Computed properties of PbZnSe2 (C2/m)

PbZnSe2 was derived from PbHgTe2 (C2/m; itself made from PbTe by substitution) by replacing Te by Se, then replacing Hg by Zn.

VASP relaxed the cell in r2SCAN, with PBE PAW potentials (Zn, Se, Pb_d), a 450 eV cutoff, Gaussian smearing of 0.1 eV. That geometry also served for the hybrid HSE06 (VASP). A copy was also relaxed with PBEsol (VASP).

Computing times, on virtual CPUs of a shared AMD EPYC server
Method | k-points | One run
r2SCAN (VASP) | 10×10×6 | 6.4 min on 16 CPUs
PBEsol (VASP) | 10×10×6 | 3.8 min on 8 CPUs
HSE06 (VASP) | 5×5×3 | 51 min on 16 CPUs
One run is the wall time to compute the 8-atom cell from scratch, at fixed geometry with those k-points, plus any analysis of its bands, orbitals and charges, which differs between methods.

A machine-learned potential finds that this structure, once disturbed, distorts and gains at least 143 meV per atom. Spin-orbit coupling is left out of the properties listed below, though the crystal holds Pb.

data_PbZnSe2
_symmetry_space_group_name_H-M 'C2/m'
_symmetry_Int_Tables_number 12
_cell_length_a 13.311
_cell_length_b 4.007
_cell_length_c 7.449
_cell_angle_alpha 90
_cell_angle_beta 99.82
_cell_angle_gamma 90
loop_
_atom_site_label
_atom_site_fract_x
_atom_site_fract_y
_atom_site_fract_z
Se1 0.2694 0 0.2112
Se2 0 0.5 0
Se3 0 0 0.5
Zn1 0.8625 0 0.087
Pb1 0.6265 0 0.3684

Zn has 5 Se at 2.59 to 2.86 Å; Pb has 6 Se at 2.89 to 3.20 Å.

Property | r2SCAN | HSE06 | PBEsol
Band gap (eV) | 0.52 | 0.73 | 0.00
Formation energy (eV/atom) | −0.532 | n/a | −0.407
Volume per atom (Å³) | 24.47 | n/a | 23.34
Harmonic-mean hole mass (m_e) | 0.55 | n/a | n/a

In r2SCAN the gap is indirect; the valence edge is mainly Se p and Pb s; the conduction edge is mainly Pb p and Zn s.

At 0 K, the machine-learned potential PET-MAD-S 1.6 finds it unstable, with imaginary vibration at the zone centre (down to 109i cm⁻¹).